Relaxed structures: CaS

The amount of P in CaS was varied, by putting it in place of one S atom in cells of 32, 16 and 8 atoms. In each cell the atoms and the lattice relaxed.

P substituting for S in CaS (Fm-3m), 6.25% P, spin-polarized, relaxed in PBEsol (Quantum ESPRESSO):
{"group": "Im-3m", "cell": {"a": 11.284}, "sites": [["Ca", "8c", 0.25, 0.25, 0.25], ["Ca", "12d", 0, 0.25, 0.5], ["Ca", "12e", 0, 0, 0.2524], ["P", "2a", 0, 0, 0], ["S", "6b", 0, 0, 0.5], ["S", "24h", 0, 0.2506, 0.2506]]}

P substituting for S in CaS (Fm-3m), 12.5% P, spin-polarized, relaxed in PBEsol (Quantum ESPRESSO):
{"group": "Fm-3m", "cell": {"a": 11.302}, "sites": [["Ca", "8c", 0.25, 0.25, 0.25], ["Ca", "24e", 0, 0, 0.2479], ["P", "4b", 0, 0, 0.5], ["S", "4a", 0, 0, 0], ["S", "24d", 0, 0.25, 0.25]]}
